Crystal record: HfZrCSb (P-3m1)

The starting structure is a calculated one from the Open Quantum Materials Database.

Method
The geometry is from r2SCAN (our DFT code, 500 eV cutoff) under symmetry constraints. Values from PBEsol (our DFT code) and the machine-learned potential MACE-MPA-0 follow a separate relaxation.

Computing times, on virtual CPUs of a shared AMD EPYC server
Method | k-points | One run
r2SCAN (our DFT code) | 14×14×3 | 80 s on 1 CPU
r2SCAN (VASP) | 14×14×3 | not given
PBEsol (our DFT code) | 14×14×3 | 51 s on 1 CPU
r2SCAN+SOC (our DFT code) | 14×14×3 | 1.9 min on 2 CPUs
HSE06 (our DFT code) | 13×13×3 | 44 s on 12 CPUs
HSE12s (our DFT code) | 13×13×3 | 80 s on 12 CPUs
MACE-MPA-0 | n/a | under 1 s on 1 CPU
One run is the wall time to compute the 8-atom cell from scratch, at fixed geometry with those k-points, plus any analysis of its bands, orbitals and charges, which differs between methods.

The formation energy's elemental references include diamond-cubic C. The density of states is a broadened average over interpolated bands, and can be 20% or more from the value at the Fermi level itself.

Properties
Property | r2SCAN | PBEsol | MACE-MPA-0
Formation energy (eV/atom) | −0.898 | −0.860 | −0.823
Volume per atom (Å³) | 17.69 | 17.20 | 17.55
Bulk modulus (GPa) | n/a | 149 | 166
Density of states at E_F (states/eV per atom) | 0.46 | 0.47 | n/a
Shear modulus (GPa) | n/a | 66 | 79
Debye temperature from elasticity (K) | n/a | 336 | 369
Highest phonon at Γ (cm⁻¹) | n/a | 571 | 455

It has no band gap in r2SCAN, and the states at the Fermi level are mainly Zr d, Sb p and Hf d. It has none in HSE06 or HSE12s either.

Stability
At 0 K, PBEsol finds no imaginary vibration at the zone centre.

Structure
data_HfZrCSb
_symmetry_space_group_name_H-M 'P-3m1'
_symmetry_Int_Tables_number 164
_cell_length_a 3.44
_cell_length_b 3.44
_cell_length_c 13.804
_cell_angle_alpha 90
_cell_angle_beta 90
_cell_angle_gamma 120
loop_
_atom_site_label
_atom_site_fract_x
_atom_site_fract_y
_atom_site_fract_z
C1 0 0 0
C2 0 0 0.5
Zr1 0.6667 0.3333 0.4115
Sb1 0.3333 0.6667 0.2472
Hf1 0.6667 0.3333 0.0862